Monoclinic LaYTi2O6 from first principles

This crystal was derived from LaYSc2O6 (Pm; itself made from La2O3 by substitution) by replacing Sc by Ti.

Method
The geometry is from PBE (VASP, 520 eV cutoff) under symmetry constraints. Single-point runs followed with SCAN (VASP). Values from the machine-learned potential SevenNet-l3i5 follow a separate relaxation.

Computing times, on virtual CPUs of a shared server
Method | k-points | One run
PBE (VASP) | 6×9×6 | 4.4 min on 6 CPUs
SCAN (VASP) | 6×9×6 | 9.3 min on 8 CPUs
SevenNet-l3i5 | n/a | under 1 s on 1 CPU
One run is the wall time to compute the 10-atom cell from scratch, at fixed geometry with those k-points, plus any analysis of its bands, orbitals and charges, which differs between methods.

A machine-learned potential finds that this structure, once disturbed, distorts and gains at least 68 meV per atom. The density of states is a broadened average over interpolated bands, and can be 20% or more from the value at the Fermi level itself. PBE often misses the gap of magnetic compounds like this one. The spins were started parallel, and another order may lie lower.

Properties
Method | Formation energy (eV/atom) | Spin moment per atom (μB) | Volume per atom (Å³) | Density of states at E_F (states/eV per atom)
PBE | −3.041 | 0.20 | 13.25 | 0.26
SevenNet-l3i5 | −3.039 | n/a | 13.53 | n/a
SCAN | n/a | 0.20 | n/a | 0.17

It has no band gap in PBE, and the states at the Fermi level are mainly Ti d.

Stability
At 0 K, SevenNet-l3i5 finds it unstable, with imaginary vibration at the zone centre (down to 121i cm⁻¹).

Structure
data_LaYTi2O6
_symmetry_space_group_name_H-M 'Pm'
_symmetry_Int_Tables_number 6
_cell_length_a 5.988
_cell_length_b 3.536
_cell_length_c 6.299
_cell_angle_alpha 90
_cell_angle_beta 96.6
_cell_angle_gamma 90
loop_
_atom_site_label
_atom_site_fract_x
_atom_site_fract_y
_atom_site_fract_z
O1 0.6461 0 0.8809
O2 0.3775 0.5 0.6535
O3 0.0778 0.5 0.922
O4 0.7209 0.5 0.2975
O5 0.3451 0 0.1594
O6 0.9931 0 0.5825
Ti1 0.253 0 0.8203
Ti2 0.6662 0 0.1732
Y1 0.767 0.5 0.6933
La1 0.1533 0.5 0.3174